Relaxed structures: Ti2Ag

Films of Ti2Ag with (110) faces were cut to different thicknesses. Each has the bulk's composition, and bare surfaces. The in-plane lattice was held at the bulk's, and all atoms relaxed.

The (110) surface of Ti2Ag (I4/mmm), 4.0 Å film, relaxed in LDA:
6
Lattice="6.2401 0 0 -1.3036 3.8171 0 0 0 15.0168" pbc="T T F"
Ti 1.897 0.648 6.616
Ag -0.652 1.909 6.563
Ti 3.04 3.169 6.616
Ti 3.692 1.261 8.4
Ti 1.245 2.556 8.4
Ag 0 0 8.454

The (110) surface of Ti2Ag (I4/mmm), 4.0 Å film, relaxed in r2SCAN:
6
Lattice="6.3186 -0.031 0 -1.339 3.9206 0 0 0 15.0168" pbc="T T F"
Ag -0.669 1.96 6.529
Ti 1.914 0.654 6.606
Ti 3.066 3.236 6.606
Ti 3.735 1.276 8.411
Ti 1.244 2.614 8.411
Ag 0 0 8.488

The (110) surface of Ti2Ag (I4/mmm), 8.1 Å film, relaxed in LDA:
12
Lattice="6.2401 0 0 -1.3036 3.8171 0 0 0 19.0503" pbc="T T F"
Ti 1.887 0.644 6.575
Ag -0.652 1.909 6.586
Ti 3.049 3.173 6.575
Ag 0 0 8.536
Ti 3.666 1.252 8.477
Ti 1.27 2.565 8.477
Ag -0.652 1.909 10.515
Ti 1.922 0.656 10.573
Ti 3.014 3.161 10.573
Ag 0 0 12.464
Ti 3.701 1.264 12.476
Ti 1.235 2.553 12.476

The (110) surface of Ti2Ag (I4/mmm), 8.1 Å film, relaxed in r2SCAN:
12
Lattice="6.3186 -0.031 0 -1.339 3.9206 0 0 0 19.0503" pbc="T T F"
Ti 1.909 0.652 6.512
Ag -0.669 1.96 6.509
Ti 3.07 3.238 6.512
Ag 0 0 8.505
Ti 3.706 1.266 8.456
Ti 1.273 2.624 8.456
Ag -0.669 1.96 10.546
Ti 1.943 0.664 10.594
Ti 3.037 3.226 10.594
Ag 0 0 12.541
Ti 3.74 1.277 12.539
Ti 1.24 2.612 12.539

The (110) surface of Ti2Ag (I4/mmm), 12.1 Å film, relaxed in LDA:
18
Lattice="6.2401 0 0 -1.3036 3.8171 0 0 0 23.0838" pbc="T T F"
Ti 1.891 0.646 6.584
Ag -0.652 1.909 6.587
Ti 3.045 3.171 6.584
Ag 0 0 8.543
Ti 3.672 1.254 8.486
Ti 1.265 2.563 8.486
Ti 1.921 0.656 10.529
Ag -0.652 1.909 10.541
Ti 3.015 3.161 10.529
Ag 0 0 12.543
Ti 3.667 1.252 12.555
Ti 1.27 2.565 12.555
Ag -0.652 1.909 14.541
Ti 1.916 0.654 14.598
Ti 3.02 3.163 14.598
Ag 0 0 16.497
Ti 3.697 1.263 16.5
Ti 1.24 2.555 16.5

The (110) surface of Ti2Ag (I4/mmm), 12.1 Å film, relaxed in r2SCAN:
18
Lattice="6.3186 -0.031 0 -1.339 3.9206 0 0 0 23.0838" pbc="T T F"
Ti 1.914 0.654 6.458
Ag -0.669 1.96 6.46
Ti 3.066 3.236 6.458
Ti 3.708 1.266 8.408
Ti 1.272 2.623 8.408
Ag 0 0 8.458
Ti 1.944 0.664 10.504
Ag -0.669 1.96 10.511
Ti 3.036 3.226 10.504
Ag 0 0 12.573
Ti 3.705 1.265 12.579
Ti 1.274 2.624 12.579
Ag -0.669 1.96 14.626
Ti 1.941 0.663 14.676
Ti 3.039 3.227 14.676
Ag 0 0 16.624
Ti 3.735 1.276 16.626
Ti 1.245 2.614 16.626

The (110) surface of Ti2Ag (I4/mmm), 16.1 Å film, relaxed in LDA:
24
Lattice="6.2401 0 0 -1.3036 3.8171 0 0 0 27.1173" pbc="T T F"
Ti 1.893 0.647 6.587
Ag -0.652 1.909 6.585
Ti 3.043 3.17 6.587
Ag 0 0 8.543
Ti 3.673 1.254 8.486
Ti 1.263 2.563 8.486
Ti 1.922 0.656 10.527
Ag -0.652 1.909 10.541
Ti 3.015 3.161 10.527
Ti 3.673 1.254 12.549
Ti 1.263 2.563 12.549
Ag 0 0 12.55
Ti 1.915 0.654 14.569
Ag -0.652 1.909 14.567
Ti 3.021 3.163 14.569
Ag 0 0 16.576
Ti 3.666 1.252 16.59
Ti 1.27 2.565 16.59
Ti 1.915 0.654 18.631
Ag -0.652 1.909 18.575
Ti 3.021 3.163 18.631
Ag 0 0 20.532
Ti 3.695 1.262 20.531
Ti 1.241 2.555 20.531

The (110) surface of Ti2Ag (I4/mmm), 16.1 Å film, relaxed in r2SCAN:
24
Lattice="6.3186 -0.031 0 -1.339 3.9206 0 0 0 27.1173" pbc="T T F"
Ti 1.916 0.654 6.401
Ag -0.669 1.96 6.403
Ti 3.064 3.235 6.401
Ag 0 0 8.402
Ti 3.709 1.267 8.35
Ti 1.271 2.623 8.35
Ti 1.944 0.664 10.445
Ti 3.036 3.226 10.445
Ag -0.669 1.96 10.458
Ag 0 0 12.523
Ti 3.71 1.267 12.519
Ti 1.27 2.623 12.519
Ti 1.94 0.662 14.598
Ag -0.669 1.96 14.594
Ti 3.04 3.227 14.598
Ag 0 0 16.659
Ti 3.705 1.265 16.672
Ti 1.274 2.624 16.672
Ag -0.669 1.96 18.715
Ti 1.94 0.663 18.767
Ti 3.039 3.227 18.767
Ag 0 0 20.715
Ti 3.733 1.275 20.716
Ti 1.246 2.615 20.716
